Computed properties of NbNi4Pd2Zn (P-4m2)

NbNi4Pd2Zn was built from MoPd6Zn (P4/mmm) by replacing 66.7% of the Pd by Ni in an ordered pattern, then replacing Mo by Nb.

How was it computed?
We optimised the atoms and lattice with plane-wave r2SCAN in VASP, keeping the symmetry. For comparison we relaxed it with the machine-learned potential MACE-MPA-0.

Computing times, on virtual CPUs of a shared Intel Xeon server
Method | k-points | One run
r2SCAN (VASP) | 10×10×5 | 3 min on 4 CPUs
MGGAC (VASP) | 10×10×5 | 5.6 min on 2 CPUs
LAK (VASP) | 10×10×5 | 6.4 min on 2 CPUs
MACE-MPA-0 | n/a | under 1 s on 1 CPU
One run is the wall time to compute the 8-atom cell from scratch, at fixed geometry with those k-points, plus any analysis of its bands, orbitals and charges, which differs between methods.

The properties listed below are for a state with no moment on Ni. The density of states is a broadened average over interpolated bands, and can be 20% or more from the value at the Fermi level itself.

What does the calculation predict?
Property | r2SCAN | MACE-MPA-0
Formation energy (eV/atom) | −0.273 | −0.270
Volume per atom (Å³) | 12.69 | 13.14
Bulk modulus (GPa) | n/a | 176
Density of states at E_F (states/eV per atom) | 0.70 | n/a

It has no band gap in r2SCAN, and the states at the Fermi level are mainly Ni d. r2SCAN in the program GPAW has no result, as it didn't converge within the allowed steps. The hybrid HSE06 in the program VASP has no result, as it failed a test of convergence.

What is known of its stability?
At 0 K, MACE-MPA-0 finds no imaginary vibration in a supercell of 32 atoms.

Where are the atoms?
The crystal is tetragonal (P-4m2). Its primitive cell in POSCAR format:
NbNi4Pd2Zn
1.0
0 -3.7128 0
3.7128 0 0
0 0 7.3667
Zn Nb Ni Pd
1 1 4 2
Direct
0 0 0.5
0 0 0
0.5 0.5 0
0.5 0.5 0.5
0.5 0 0.7504
0 0.5 0.2496
0.5 0 0.2563
0 0.5 0.7437